Relaxed structures: Ba2Au

In Ba2Au, every Ba atom was replaced by Ca or Sr. Each began in the structure of Ba2Au, and the atoms and the lattice relaxed within its symmetry.

Ba2Au (Cmce), relaxed in PBEsol (our DFT code):
{"group": "Cmce", "cell": {"a": 4.731, "b": 7.982, "c": 15.058}, "sites": [["Au", "4a", 0, 0, 0], ["Ba", "8f", 0, 0.164, 0.6145]]}

Ba2Au (Cmce), relaxed in LDA (GPAW):
{"group": "Cmce", "cell": {"a": 4.695, "b": 7.899, "c": 14.703}, "sites": [["Au", "4a", 0, 0, 0], ["Ba", "8f", 0, 0.1634, 0.6162]]}

Ba2Au (Cmce), relaxed in HSE06 (our DFT code):
{"group": "Cmce", "cell": {"a": 4.867, "b": 8.215, "c": 15.588}, "sites": [["Au", "4a", 0, 0, 0], ["Ba", "8f", 0, 0.1648, 0.6136]]}

Ba2Au (Cmce), relaxed in AM05 (SIESTA) (doubtful: it relaxed to a cell whose proportions differ from the given one's by over 8%):
{"group": "Cmce", "cell": {"a": 4.894, "b": 7.62, "c": 14.173}, "sites": [["Au", "4a", 0, 0, 0], ["Ba", "8f", 0, 0.152, 0.6232]]}

Ca2Au (Cmce), relaxed in PBEsol (our DFT code):
{"group": "Cmce", "cell": {"a": 4.459, "b": 6.907, "c": 12.727}, "sites": [["Au", "4a", 0, 0, 0], ["Ca", "8f", 0, 0.1499, 0.6253]]}

Ca2Au (Cmce), relaxed in HSE06 (our DFT code):
{"group": "Cmce", "cell": {"a": 4.59, "b": 7.005, "c": 12.91}, "sites": [["Au", "4a", 0, 0, 0], ["Ca", "8f", 0, 0.1481, 0.626]]}

Sr2Au (Cmce), unstable to distortion according to a learned potential, relaxed in PBEsol (our DFT code):
{"group": "Cmce", "cell": {"a": 4.522, "b": 7.552, "c": 14.266}, "sites": [["Au", "4a", 0, 0, 0], ["Sr", "8f", 0, 0.1621, 0.6186]]}

Sr2Au (Cmce), unstable to distortion according to a learned potential, relaxed in LDA (GPAW):
{"group": "Cmce", "cell": {"a": 4.472, "b": 7.456, "c": 13.97}, "sites": [["Au", "4a", 0, 0, 0], ["Sr", "8f", 0, 0.1618, 0.6193]]}

Sr2Au (Cmce), unstable to distortion according to a learned potential, relaxed in HSE06 (our DFT code):
{"group": "Cmce", "cell": {"a": 4.608, "b": 7.732, "c": 14.66}, "sites": [["Au", "4a", 0, 0, 0], ["Sr", "8f", 0, 0.1631, 0.618]]}

Sr2Au (Cmce), unstable to distortion according to a learned potential, relaxed in AM05 (SIESTA) (doubtful: it relaxed to a cell whose proportions differ from the given one's by over 8%):
{"group": "Cmce", "cell": {"a": 4.754, "b": 6.997, "c": 13.93}, "sites": [["Au", "4a", 0, 0, 0], ["Sr", "8f", 0, 0.1374, 0.6271]]}

Sr2Au (Cmce), held on the lattice of Ba2Au, relaxed in r2SCAN (our DFT code):
{"group": "Cmce", "cell": {"a": 4.821, "b": 8.142, "c": 15.488}, "sites": [["Au", "4a", 0, 0, 0], ["Sr", "8f", 0, 0.1652, 0.6049]]}

Sr2Au (Cmce), held on the lattice of Ba2Au, relaxed in PBEsol (our DFT code):
{"group": "Cmce", "cell": {"a": 4.733, "b": 7.985, "c": 15.05}, "sites": [["Au", "4a", 0, 0, 0], ["Sr", "8f", 0, 0.1646, 0.6066]]}

Sr2Au (Cmce), held on the lattice of Ba2Au, relaxed in HSE06 (our DFT code):
{"group": "Cmce", "cell": {"a": 4.865, "b": 8.214, "c": 15.594}, "sites": [["Au", "4a", 0, 0, 0], ["Sr", "8f", 0, 0.1649, 0.6054]]}

Sr2Au (Cmce), held on the lattice of Ba2Au, relaxed in AM05 (SIESTA) (doubtful: it relaxed to a cell whose proportions differ from the given one's by over 8%):
{"group": "Cmce", "cell": {"a": 4.897, "b": 7.615, "c": 14.169}, "sites": [["Au", "4a", 0, 0, 0], ["Sr", "8f", 0, 0.1533, 0.6181]]}
